Relaxed structures: TaReSi

In TaReSi, one Ta atom in 9 was replaced by Ti, V or Nb. All runs used one cell of 27 atoms, in which the atoms and the lattice relaxed.

TaReSi (P31m), relaxed in r2SCAN (our DFT code):
{"group": "P31m", "cell": {"a": 6.83, "c": 3.283}, "sites": [["Re", "3c", 0, 0.7405, 0.4991], ["Si", "1a", 0, 0, 0.9991], ["Si", "2b", "1/3", "2/3", 0.5007], ["Ta", "3c", 0, 0.4009, 0.0007]]}

TaReSi (P31m), relaxed in PBEsol (our DFT code):
{"group": "P31m", "cell": {"a": 6.828, "c": 3.253}, "sites": [["Re", "3c", 0, 0.2609, 0.5007], ["Si", "1a", 0, 0, 0.0008], ["Si", "2b", "1/3", "2/3", 0.4995], ["Ta", "3c", 0, 0.5999, 0.9993]]}

TaReSi (P31m), relaxed in r2SCAN+SOC (our DFT code):
{"group": "P31m", "cell": {"a": 6.824, "c": 3.287}, "sites": [["Re", "3c", 0, 0.7403, 0.4995], ["Si", "1a", 0, 0, 0.9994], ["Si", "2b", "1/3", "2/3", 0.5004], ["Ta", "3c", 0, 0.4009, 0.0005]]}

TaReSi (P31m), relaxed in TM (VASP):
{"group": "P31m", "cell": {"a": 6.832, "c": 3.262}, "sites": [["Re", "3c", 0, 0.7398, 0.4994], ["Si", "1a", 0, 0, 0.9994], ["Si", "2b", "1/3", "2/3", 0.5004], ["Ta", "3c", 0, 0.4004, 0.0005]]}

TaReSi (P31m), relaxed in HSE06 (our DFT code):
{"group": "P31m", "cell": {"a": 6.81, "c": 3.284}, "sites": [["Re", "3c", 0, 0.7415, 0.499], ["Si", "1a", 0, 0, 0.9989], ["Si", "2b", "1/3", "2/3", 0.5008], ["Ta", "3c", 0, 0.4012, 0.0008]]}

Ti substituting for Ta in TaReSi (P31m), 1 in 9, relaxed in r2SCAN (our DFT code):
27
Lattice="6.8003 0 3.2914 -3.3999 5.9095 3.2909 -3.3999 -5.9095 3.2909" pbc="T T T"
Ta -1.37 -2.372 3.297
Si -0.009 0 3.299
Ta 2.726 0 3.289
Ta -1.37 2.372 3.297
Re -2.528 -4.391 4.935
Si -0.001 -3.955 4.917
Si 3.405 -1.966 4.937
Re 0.881 -1.527 4.941
Re -1.767 0 4.943
Re 5.055 0 4.925
Re 0.881 1.527 4.941
Si 3.405 1.966 4.937
Si -0.001 3.955 4.917
Re -2.528 4.391 4.935
Si -3.406 -1.957 4.96
Si -3.406 1.957 4.96
Ta 2.04 -3.534 6.582
Ta -1.354 -2.383 6.581
Si -6.782 0 6.568
Ti -4.071 0 6.586
Si -0.007 0 6.581
Ta 2.733 0 6.586
Ta -1.354 2.383 6.581
Ta 2.04 3.534 6.582
Re 0.879 -1.528 8.219
Re -1.759 0 8.228
Re 0.879 1.528 8.219

Ti substituting for Ta in TaReSi (P31m), 1 in 9, relaxed in PBEsol (our DFT code):
27
Lattice="6.799 0 3.2607 -3.3993 5.9067 3.2603 -3.3993 -5.9067 3.2603" pbc="T T T"
Ta -1.371 -2.366 3.268
Si -0.009 0 3.27
Ta 2.722 0 3.257
Ta -1.371 2.366 3.268
Re -2.524 -4.381 4.89
Si -0.002 -3.955 4.867
Si -3.407 -1.956 4.917
Si 3.405 -1.964 4.89
Re 0.886 -1.535 4.894
Re -1.776 0 4.9
Re 5.045 0 4.879
Re 0.886 1.535 4.894
Si -3.407 1.956 4.917
Si 3.405 1.964 4.89
Si -0.002 3.955 4.867
Re -2.524 4.381 4.89
Ta 2.042 -3.537 6.519
Ta -1.35 -2.377 6.519
Si -6.779 0 6.507
Ti -4.076 0 6.524
Si -0.004 0 6.521
Ta 2.728 0 6.526
Ta -1.35 2.377 6.519
Ta 2.042 3.537 6.519
Re 0.884 -1.537 8.143
Re -1.769 0 8.149
Re 0.884 1.537 8.143

Ti substituting for Ta in TaReSi (P31m), 1 in 9, relaxed in r2SCAN+SOC (our DFT code):
27
Lattice="6.7958 0 3.2944 -3.3977 5.9041 3.294 -3.3977 -5.9041 3.294" pbc="T T T"
Ta -1.371 -2.369 3.3
Si -0.008 0 3.302
Ta 2.725 0 3.293
Ta -1.371 2.369 3.3
Re -2.525 -4.384 4.941
Si -0.002 -3.951 4.921
Si 3.402 -1.964 4.941
Re 0.881 -1.527 4.946
Re -1.767 0 4.948
Re 5.049 0 4.93
Re 0.881 1.527 4.946
Si 3.402 1.964 4.941
Si -0.002 3.951 4.921
Re -2.525 4.384 4.941
Si -3.405 -1.955 4.965
Si -3.405 1.955 4.965
Ta 2.039 -3.533 6.587
Ta -1.353 -2.379 6.587
Si -6.776 0 6.576
Ti -4.068 0 6.591
Si -0.007 0 6.588
Ta 2.73 0 6.59
Ta -1.353 2.379 6.587
Ta 2.039 3.533 6.587
Re 0.879 -1.529 8.227
Re -1.759 0 8.237
Re 0.879 1.529 8.227

Ti substituting for Ta in TaReSi (P31m), 1 in 9, relaxed in TM (VASP):
27
Lattice="6.8034 0 3.2691 -3.4014 5.9101 3.2685 -3.4014 -5.9101 3.2685" pbc="T T T"
Ta -1.372 -2.368 3.275
Si -0.008 0 3.278
Ta 2.725 0 3.266
Ta -1.372 2.368 3.275
Re -2.527 -4.387 4.902
Si -0.002 -3.956 4.88
Si -3.408 -1.958 4.929
Si 3.406 -1.965 4.903
Re 0.885 -1.532 4.907
Re -1.773 0 4.913
Re 5.052 0 4.893
Re 0.885 1.532 4.907
Si -3.408 1.958 4.929
Si 3.406 1.965 4.903
Si -0.002 3.956 4.88
Re -2.527 4.387 4.902
Ta 2.042 -3.538 6.536
Ta -1.351 -2.38 6.535
Si -6.786 0 6.524
Ti -4.076 0 6.54
Si -0.004 0 6.537
Ta 2.732 0 6.541
Ta -1.351 2.38 6.535
Ta 2.042 3.538 6.536
Re 0.882 -1.534 8.165
Re -1.765 0 8.17
Re 0.882 1.534 8.165

Ti substituting for Ta in TaReSi (P31m), 1 in 9, relaxed in HSE06 (our DFT code):
27
Lattice="6.776 0 3.2951 -3.3879 5.89 3.2949 -3.3879 -5.89 3.2949" pbc="T T T"
Ta -1.365 -2.368 3.301
Si -0.01 0 3.296
Ta 2.718 0 3.299
Ta -1.365 2.368 3.301
Re -2.52 -4.381 4.936
Si -0.001 -3.944 4.921
Si 3.393 -1.96 4.946
Re 0.869 -1.509 4.945
Re -1.748 0 4.95
Re 5.041 0 4.928
Re 0.869 1.509 4.945
Si 3.393 1.96 4.946
Si -0.001 3.944 4.921
Re -2.52 4.381 4.936
Si -3.394 -1.948 4.968
Si -3.394 1.948 4.968
Ta 2.029 -3.521 6.591
Ta -1.348 -2.38 6.589
Si -6.76 0 6.577
Ti -4.056 0 6.595
Si -0.008 0 6.592
Ta 2.723 0 6.59
Ta -1.348 2.38 6.589
Ta 2.029 3.521 6.591
Re 0.872 -1.515 8.232
Re -1.745 0 8.236
Re 0.872 1.515 8.232

V substituting for Ta in TaReSi (P31m), 1 in 9, relaxed in r2SCAN (our DFT code):
27
Lattice="6.8146 0 3.2712 -3.4061 5.9025 3.2687 -3.4061 -5.9025 3.2687" pbc="T T T"
Ta 2.728 0 3.231
Ta -1.419 -2.34 3.286
Si -0.03 0 3.263
Ta -1.419 2.34 3.286
Si -0.006 -3.969 4.835
Re 5.05 0 4.848
Si -0.006 3.969 4.835
Re -2.534 -4.359 4.911
Si 3.405 -1.947 4.899
Re 0.882 -1.522 4.897
Re 0.882 1.522 4.897
Si 3.405 1.947 4.899
Re -2.534 4.359 4.911
Si -3.431 -1.94 4.98
Re -1.758 0 4.955
Si -3.431 1.94 4.98
Ta 2.046 -3.536 6.534
Ta -1.312 -2.384 6.532
Si -6.75 0 6.527
V -4.078 0 6.54
Ta -1.312 2.384 6.532
Ta 2.046 3.536 6.534
Si 0.024 0 6.555
Ta 2.756 0 6.574
Re 0.89 -1.554 8.173
Re -1.762 0 8.177
Re 0.89 1.554 8.173

V substituting for Ta in TaReSi (P31m), 1 in 9, relaxed in PBEsol (our DFT code):
27
Lattice="6.8127 0 3.2416 -3.405 5.902 3.2389 -3.405 -5.902 3.2389" pbc="T T T"
Si -0.029 0 3.233
Ta 2.722 0 3.197
Ta -1.418 -2.331 3.257
Ta -1.418 2.331 3.257
Si -0.002 -3.969 4.785
Re 0.889 -1.532 4.847
Re 5.04 0 4.808
Re 0.889 1.532 4.847
Si -0.002 3.969 4.785
Re -2.528 -4.351 4.864
Si -3.429 -1.942 4.939
Si 3.402 -1.944 4.856
Re -1.771 0 4.911
Si -3.429 1.942 4.939
Si 3.402 1.944 4.856
Re -2.528 4.351 4.864
Ta 2.044 -3.539 6.476
Ta -1.304 -2.384 6.47
Si -6.755 0 6.469
V -4.087 0 6.478
Si 0.028 0 6.494
Ta 2.749 0 6.521
Ta -1.304 2.384 6.47
Ta 2.044 3.539 6.476
Re 0.895 -1.559 8.105
Re -1.769 0 8.096
Re 0.895 1.559 8.105

V substituting for Ta in TaReSi (P31m), 1 in 9, relaxed in r2SCAN+SOC (our DFT code):
27
Lattice="6.8091 0 3.2755 -3.4033 5.8968 3.2728 -3.4033 -5.8968 3.2728" pbc="T T T"
Ta 2.724 0 3.233
Ta -1.42 -2.336 3.291
Si -0.033 0 3.268
Ta -1.42 2.336 3.291
Si -0.006 -3.965 4.84
Si -0.006 3.965 4.84
Re -2.532 -4.354 4.919
Si 3.403 -1.944 4.905
Re 0.883 -1.522 4.902
Re 5.046 0 4.851
Re 0.883 1.522 4.902
Si 3.403 1.944 4.905
Re -2.532 4.354 4.919
Si -3.429 -1.939 4.988
Re -1.758 0 4.967
Si -3.429 1.939 4.988
Ta 2.044 -3.533 6.541
Ta -1.309 -2.383 6.54
Si -6.742 0 6.536
V -4.075 0 6.549
Ta -1.309 2.383 6.54
Ta 2.044 3.533 6.541
Si 0.026 0 6.563
Ta 2.756 0 6.583
Re 0.89 -1.553 8.183
Re -1.759 0 8.187
Re 0.89 1.553 8.183

V substituting for Ta in TaReSi (P31m), 1 in 9, relaxed in HSE06 (our DFT code):
27
Lattice="6.7973 0 3.268 -3.3977 5.8872 3.2661 -3.3977 -5.8872 3.2661" pbc="T T T"
Ta 2.726 0 3.227
Ta -1.421 -2.338 3.286
Si -0.026 0 3.262
Ta -1.421 2.338 3.286
Si -0.013 -3.967 4.826
Re 5.046 0 4.844
Si -0.013 3.967 4.826
Re -2.537 -4.348 4.913
Si 3.398 -1.943 4.89
Re 0.875 -1.513 4.898
Re -1.743 0 4.949
Re 0.875 1.513 4.898
Si 3.398 1.943 4.89
Re -2.537 4.348 4.913
Si -3.432 -1.929 4.982
Si -3.432 1.929 4.982
Ta 2.043 -3.531 6.524
Ta -1.312 -2.37 6.527
Si -6.716 0 6.522
V -4.051 0 6.536
Si 0.026 0 6.55
Ta -1.312 2.37 6.527
Ta 2.043 3.531 6.524
Ta 2.754 0 6.562
Re 0.88 -1.552 8.158
Re -1.747 0 8.175
Re 0.88 1.552 8.158

Nb substituting for Ta in TaReSi (P31m), 1 in 9, relaxed in r2SCAN (our DFT code):
27
Lattice="6.834 0 3.2864 -3.4171 5.91 3.2865 -3.4171 -5.91 3.2865" pbc="T T T"
Si 0.029 0 0.018
Ta -1.384 -2.367 3.284
Si 0.004 0 3.267
Ta 2.744 0 3.28
Ta -1.384 2.367 3.284
Re -2.531 -4.35 4.941
Si -0.005 -3.938 4.933
Si -3.423 -1.96 4.938
Si 3.413 -1.97 4.923
Re 0.883 -1.528 4.922
Re -1.756 0 4.903
Re 5.049 0 4.917
Re 0.883 1.528 4.922
Si -3.423 1.96 4.938
Si 3.413 1.97 4.923
Si -0.005 3.938 4.933
Re -2.531 4.35 4.941
Ta 2.054 -3.539 6.575
Ta -1.374 -2.357 6.578
Nb -4.078 0 6.583
Si -0.007 0 6.567
Ta 2.743 0 6.576
Ta -1.374 2.357 6.578
Ta 2.054 3.539 6.575
Re 0.877 -1.53 8.206
Re -1.75 0 8.249
Re 0.877 1.53 8.206

Nb substituting for Ta in TaReSi (P31m), 1 in 9, relaxed in PBEsol (our DFT code):
27
Lattice="6.831 0 3.2562 -3.4155 5.9089 3.2563 -3.4155 -5.9089 3.2563" pbc="T T T"
Si 0.004 0 3.242
Ta 2.737 0 3.249
Ta -1.38 -2.36 3.256
Ta -1.38 2.36 3.256
Re -2.528 -4.347 4.894
Si -0.005 -3.939 4.885
Si -3.423 -1.961 4.893
Si 3.41 -1.969 4.878
Re 0.887 -1.539 4.878
Re -1.766 0 4.866
Re 5.044 0 4.871
Re 0.887 1.539 4.878
Si -3.423 1.961 4.893
Si 3.41 1.969 4.878
Si -0.005 3.939 4.885
Re -2.528 4.347 4.894
Ta 2.054 -3.545 6.515
Ta -1.37 -2.352 6.516
Si -6.802 0 6.525
Nb -4.081 0 6.521
Si -0.001 0 6.508
Ta 2.739 0 6.516
Ta -1.37 2.352 6.516
Ta 2.054 3.545 6.515
Re 0.883 -1.542 8.132
Re 0.883 1.542 8.132
Re -1.761 0 8.166

Nb substituting for Ta in TaReSi (P31m), 1 in 9, relaxed in r2SCAN+SOC (our DFT code):
27
Lattice="6.8281 0 3.2907 -3.4141 5.9046 3.2907 -3.4141 -5.9046 3.2907" pbc="T T T"
Si 0.031 0 0.018
Ta -1.382 -2.365 3.288
Si 0.005 0 3.273
Ta 2.741 0 3.284
Ta -1.382 2.365 3.288
Re -2.529 -4.345 4.949
Si -0.005 -3.935 4.939
Si -3.42 -1.958 4.944
Si 3.41 -1.968 4.929
Re 0.882 -1.528 4.93
Re -1.755 0 4.909
Re 5.044 0 4.924
Re 0.882 1.528 4.93
Si -3.42 1.958 4.944
Si 3.41 1.968 4.929
Si -0.005 3.935 4.939
Re -2.529 4.345 4.949
Ta 2.053 -3.537 6.584
Ta -1.374 -2.354 6.586
Nb -4.073 0 6.591
Si -0.007 0 6.576
Ta 2.74 0 6.584
Ta -1.374 2.354 6.586
Ta 2.053 3.537 6.584
Re 0.877 -1.53 8.215
Re 0.877 1.53 8.215
Re -1.749 0 8.261

Nb substituting for Ta in TaReSi (P31m), 1 in 9, relaxed in TM (VASP):
27
Lattice="6.8339 0 3.2645 -3.4169 5.9124 3.2645 -3.4169 -5.9124 3.2645" pbc="T T T"
Si 0.026 0 0.024
Si 0.005 0 3.24
Ta -1.378 -2.363 3.261
Ta 2.737 0 3.255
Ta -1.378 2.363 3.261
Re -2.525 -4.344 4.904
Si -0.003 -3.94 4.898
Si -3.422 -1.96 4.904
Si 3.411 -1.971 4.89
Re 0.884 -1.532 4.887
Re -1.759 0 4.871
Re 5.039 0 4.884
Re 0.884 1.532 4.887
Si -3.422 1.96 4.904
Si 3.411 1.971 4.89
Si -0.003 3.94 4.898
Re -2.525 4.344 4.904
Ta 2.053 -3.542 6.533
Ta -1.371 -2.355 6.532
Nb -4.08 0 6.539
Si -0.005 0 6.525
Ta 2.738 0 6.532
Ta -1.371 2.355 6.532
Ta 2.053 3.542 6.533
Re 0.878 -1.533 8.16
Re -1.753 0 8.195
Re 0.878 1.533 8.16

Nb substituting for Ta in TaReSi (P31m), 1 in 9, relaxed in HSE06 (our DFT code) (doubtful: the cells may differ in a second way, such as a distortion that only some of them made, so their differences needn't come from the stated change):
27
Lattice="6.8298 0 3.269 -3.4147 5.9119 3.2685 -3.4147 -5.9119 3.2685" pbc="T T T"
Si 0.029 0 0.066
Si 0.016 0 3.205
Ta 2.732 0 3.247
Ta -1.371 -2.352 3.253
Ta -1.371 2.352 3.253
Re -2.505 -4.292 4.907
Si -0.008 -3.936 4.903
Si -3.417 -1.955 4.911
Si 3.404 -1.968 4.898
Re 0.875 -1.516 4.882
Re -1.735 0 4.861
Re 4.992 0 4.896
Re 0.875 1.516 4.882
Si -3.417 1.955 4.911
Si 3.404 1.968 4.898
Si -0.008 3.936 4.903
Re -2.505 4.292 4.907
Ta 2.047 -3.544 6.548
Ta -1.368 -2.347 6.544
Si -0.002 0 6.531
Ta 2.733 0 6.548
Ta -1.368 2.347 6.544
Ta 2.047 3.544 6.548
Nb -4.074 0 6.555
Re 0.864 -1.51 8.185
Re -1.725 0 8.216
Re 0.864 1.51 8.185
